NiSnO2Cl2 (Pmm2)

The starting structure is that of CrOCl (Pmmn), with Cr replaced by equal parts of Ni and Sn in one ordered arrangement.

rev-vdW-DF2: plane-wave DFT (VASP), gave the structure

Computing times, on virtual CPUs of a shared server
Method | k-points | One run
rev-vdW-DF2 (VASP) | 8×6×4 | 2.9 min on 2 CPUs
One run is the wall time to compute the 6-atom cell from scratch, at fixed geometry with those k-points, plus any analysis of its bands, orbitals and charges, which differs between methods.

Bulk NiSnO2Cl2 was computed with parallel spins. At its relaxed geometry under rev-vdW-DF2, one antiparallel start ends within 15 meV per magnetic atom, so the true order is left open.

The crystal is orthorhombic (Pmm2). Its primitive cell in extended XYZ format, in Å:
6
Lattice="3.3866 0 0 0 4.0211 0 0 0 7.5968" pbc="T T T"
O 1.693 0 7.167
O 0 2.011 0.415
Cl 0 2.011 4.893
Cl 1.693 0 2.544
Ni 0 0 0.997
Sn 1.693 2.011 6.775

Ni has 2 Cl at 2.29 and 4 O at 2.09 to 2.21 Å; Sn has 2 Cl at 2.53 and 4 O at 2.05 to 2.10 Å.

Property | rev-vdW-DF2
Band gap (eV) | 0.03
Formation energy (eV/atom) | −1.141
Spin moment per atom (μB) | 0.33
Volume per atom (Å³) | 17.24

The rev-vdW-DF2 gap is so narrow that the bands may be crossed or inverted.

At 0 K, local-orbital LDA in the program CP2K finds no imaginary vibration at the zone centre.